Computed properties of Y3Au4As4 (Immm)

Y3Au4As4 was built from Y3Ni4As4 (Immm) by replacing Ni by Co, then replacing Co by Au.

How was it computed?
Our DFT code relaxed the cell in r2SCAN, with our DFT code's soft PAW datasets, plane waves to 500 eV, Gaussian smearing of 0.1 eV. A copy was also relaxed with the hybrid HSE06 (our DFT code), PBEsol (our DFT code) and the machine-learned potential PET-OMat-S.

Computing times, on virtual CPUs of a shared AMD EPYC server
Method | k-points | One run
r2SCAN (our DFT code) | 8×8×8 | 1.9 min on 2 CPUs
r2SCAN (VASP) | 8×8×8 | not given
PBEsol (our DFT code) | 8×8×8 | 2.2 min on 1 CPU
r2SCAN (our DFT code, second run) | 8×8×8 | 83 s on 2 CPUs
HISS (our DFT code) | 8×8×8 | 87 s on 16 CPUs
HSE06 (our DFT code) | 8×8×8 | 71 s on 16 CPUs
PET-OMat-S | n/a | under 1 s on 1 CPU
One run is the wall time to compute the 11-atom cell from scratch, at fixed geometry with those k-points, plus any analysis of its bands, orbitals and charges, which differs between methods.

The cell's proportions changed by 25% as it relaxed. A machine-learned potential finds that this structure, once disturbed, distorts and gains at least 44 meV per atom. HSE06 tends to make a metal's bands too wide and its moments too large, so a GGA is often nearer to measurement. The density of states is a broadened average over interpolated bands, and can be 20% or more from the value at the Fermi level itself.

Where are the atoms?
The crystal is orthorhombic, Immm (No. 71), with a = 3.867 Å, b = 3.995 Å, c = 30.813 Å. Its sites are Au 4i (0, 0, 0.2639), 4j (1/2, 0, 0.0939); As 4i (0, 0, 0.4563), 4j (1/2, 0, 0.1766); Y 2a (0, 0, 0), 4j (0, 1/2, 0.1502).

What does the calculation predict?
Property | r2SCAN | HSE06 | PBEsol | PET-OMat-S
Formation energy (eV/atom) | −0.744 | −0.736 | −0.680 | −0.669
Volume per atom (Å³) | 21.64 | 21.43 | 20.66 | 21.87
Density of states within 0.4 eV of E_F (states/eV per atom) | 0.38 | 0.33 | 0.42 | n/a

It has no band gap in r2SCAN. It has none in HISS or HSE06 either.

What is known of its stability?
At 0 K, PET-OMat-S finds a vibration that is very soft or unstable.